Crystal record: FePtMn2 (F-43m)

This crystal was built from FeCoNi2 (F-43m; itself made from Ni3Fe by substitution) by replacing Co by Pt, then replacing Ni by Mn.

Method
We optimised the atoms and lattice with plane-wave PBEsol in GPAW, keeping the symmetry. For comparison we relaxed it with the machine-learned potential SevenNet-0.

Computing times, on virtual CPUs of a shared server
Method | k-points | One run
PBEsol (GPAW) | 12×12×12 | 3.4 min on 2 CPUs
SevenNet-0 | n/a | under 1 s on 1 CPU
One run is the wall time to compute the 4-atom cell from scratch, at fixed geometry with those k-points, plus any analysis of its bands, orbitals and charges, which differs between methods.

A machine-learned potential finds that this structure, once disturbed, distorts and gains at least 109 meV per atom. The density of states is a broadened average over interpolated bands, and can be 20% or more from the value at the Fermi level itself. The formation energy's elemental references include antiferromagnetic fcc Mn. The Fermi velocity is from interpolated bands, which at times puts it 10 to 20% too low. Bulk FePtMn2 was computed with parallel spins. At its relaxed geometry under PBEsol, one antiparallel start ends about 20 meV per magnetic atom higher, and no other order was tried.

Structure
The crystal is cubic (F-43m). Its primitive cell in POSCAR format:
FePtMn2
1.0
0 2.9334 2.9334
2.9334 0 2.9334
2.9334 2.9334 0
Fe Pt Mn
1 1 2
Direct
0 0 0
0.75 0.75 0.75
0.25 0.25 0.25
0.5 0.5 0.5

Properties
Property | PBEsol | SevenNet-0
Formation energy (eV/atom) | 0.100 | −0.087
Spin moment per atom (μB) | 1.88 | n/a
Volume per atom (Å³) | 12.62 | 13.60
Bulk modulus (GPa) | n/a | 144
Density of states at E_F (states/eV per atom) | 1.20 | n/a
Mean Fermi velocity (10⁵ m/s) | 1.9 | n/a

It has no band gap in PBEsol, and the states at the Fermi level are mainly Mn d and Fe d.

Stability
At 0 K, SevenNet-0 finds no imaginary vibration in a supercell of 32 atoms. In PBEsol it is unstable against its elements.